Computed properties of TaW2ReP4 (P-6m2)

TaW2ReP4 was built from TaW2MoP4 (P-6m2; itself made from MoP by substitution) by replacing Mo by Re.

We optimised the atoms and lattice with plane-wave r2SCAN in our DFT code, keeping the symmetry. For comparison we relaxed it with PBEsol (our DFT code).

Computing times, on virtual CPUs of a shared AMD EPYC server
Method | k-points | One run
r2SCAN (our DFT code) | 14×14×3 | 44 s on 1 CPU
PBEsol (our DFT code) | 14×14×3 | 21 s on 1 CPU
mBEEF (VASP) | 14×14×3 | not given
r2SCAN+SOC (our DFT code) | 14×14×3 | 1.9 min on 1 CPU
HSE06 (our DFT code) | 11×11×3 | 37 s on 6 CPUs
One run is the wall time to compute the 8-atom cell from scratch, at fixed geometry with those k-points, plus any analysis of its bands, orbitals and charges, which differs between methods.

The formation energy's elemental references include orthorhombic P. The resistivity is only the part that phonons cause in a perfect, ordered crystal, by the Boltzmann equation with harmonic phonons and no thermal expansion. In tests, half of 74 compounds measured 1.1 to 2 times r2SCAN's value, or 1.2 to 2.1 times PBEsol's, in part from their defects. A quarter measured more, carbides often several times as much, and a few about a third less than was computed. Spin-orbit coupling is left out, and can matter with Re or Ta or W: in tests with Ta, W, Re, Ir and Pt, leaving it out put the resistivity 4 to 36% low. The mean over directions is the inverse of the mean conductivity, and is near a polycrystal's value.

The crystal is hexagonal (P-6m2). Its primitive cell in POSCAR format:
TaW2ReP4
1.0
3.2602 0 0
-1.6301 2.8234 0
0 0 12.74
P Re Ta W
4 1 1 2
Direct
0.3333 0.6667 0.8792
0.3333 0.6667 0.1208
0.3333 0.6667 0.3689
0.3333 0.6667 0.6311
0 0 0
0 0 0.5
0 0 0.7574
0 0 0.2426

At 0 K, r2SCAN finds no imaginary vibration in a supercell of 400 atoms.

Formation energy (eV/atom): r2SCAN gives −0.498, PBEsol gives −0.550
Volume per atom (Å³): r2SCAN gives 14.66, PBEsol gives 14.44
Resistivity from phonons at 300 K (mean over directions), in μΩ cm: r2SCAN gives 33.4, PBEsol gives 29.9
Bulk modulus (GPa): PBEsol gives 249

It has no band gap in r2SCAN, and the states at the Fermi level are mainly W d, Re d and Ta d. It has none in HSE06 either. mBEEF in the program VASP disagrees on the formation energy, giving −0.357 eV/atom.